Relaxed structures: YAlO3

The crystal structure of YAlO3 was changed from Pnma to P63/mmc or R-3c. The composition was held, and the atoms and the lattice relaxed within each structure's symmetry.

YAlO3 (Pnma), relaxed in PBE (VASP):
{"group": "Pnma", "cell": {"a": 5.383, "b": 7.439, "c": 5.213}, "sites": [["Al", "4b", 0, 0, 0.5], ["O", "4c", 0.0243, 0.75, 0.5879], ["O", "8d", 0.205, 0.5463, 0.2047], ["Y", "4c", 0.0555, 0.25, 0.9868]]}

YAlO3 (P63/mmc), unstable to distortion according to a learned potential, relaxed in PBE (VASP):
{"group": "P6_3/mmc", "cell": {"a": 3.476, "c": 11.466}, "sites": [["Al", "2c", "1/3", "2/3", 0.25], ["O", "2b", 0, 0, 0.25], ["O", "4f", "1/3", "2/3", 0.0912], ["Y", "2a", 0, 0, 0]]}
